Crystal record: Sr2PdPtBi2 (Pc)

Sr2PdPtBi2 was derived from SrPtAs (I41md) by replacing 50% of the Pt by Pd in an ordered pattern, then replacing As by Bi.

Method
The DFT code relaxed the cell in r2SCAN, with the DFT code's soft PAW datasets, plane waves to 500 eV, Gaussian smearing of 0.1 eV. A copy was also relaxed with the hybrid HSE06, PBEsol and the machine-learned potential MACE-MPA-0.

Computing times, on virtual CPUs of a shared AMD EPYC server
Method | k-points | One run
r2SCAN | 5×5×4 | 3.5 min on 1 CPU
PBEsol | 5×5×4 | 2.3 min on 1 CPU
r2SCAN+D3(BJ)-ATM | 5×5×4 | 2.2 min on 1 CPU
HSE06 | 5×5×4 | 2 min on 8 CPUs
MACE-MPA-0 | n/a | under 1 s on 1 CPU
One run is the wall time to compute the 12-atom cell from scratch, at fixed geometry with those k-points, plus any analysis of its bands, orbitals and charges, which differs between methods.

HSE06 tends to make a metal's bands too wide and its moments too large, so a GGA is often nearer to measurement. The density of states is a broadened average over interpolated bands, and can be 20% or more from the value at the Fermi level itself.

Properties
Property | r2SCAN | HSE06 | PBEsol | MACE-MPA-0
Formation energy (eV/atom) | −0.833 | −0.869 | −0.715 | −0.733
Volume per atom (Å³) | 28.69 | 28.66 | 27.91 | 29.29
Bulk modulus (GPa) | n/a | 58 | 60 | 45
Density of states within 0.4 eV of E_F (states/eV per atom) | 0.42 | 0.35 | 0.44 | n/a
Shear modulus (GPa) | n/a | 21 | 20 | 13
Debye temperature from elasticity (K) | n/a | 169 | 166 | 137

It has no band gap in r2SCAN. It has none in HSE06 either.

Stability
At 0 K, r2SCAN finds no imaginary vibration at the zone centre.

Structure
The crystal is monoclinic (Pc). Its primitive cell in extended XYZ format, in Å:
12
Lattice="-4.5721 4.5721 0 -4.5707 -4.5707 0.001 2.2843 2.2843 8.2381" pbc="T T T"
Bi -2.28 2.293 1.354
Bi -2.294 -2.292 1.349
Bi -2.293 4.563 5.468
Bi -2.279 0.006 5.473
Sr 2.262 2.278 8.189
Sr -2.267 2.293 8.195
Sr -4.579 2.264 4.071
Sr -4.564 -2.266 4.076
Pd 0.001 0.005 6.9
Pd -6.851 0.003 2.781
Pt -4.572 -0.006 6.902
Pt -2.292 0 2.782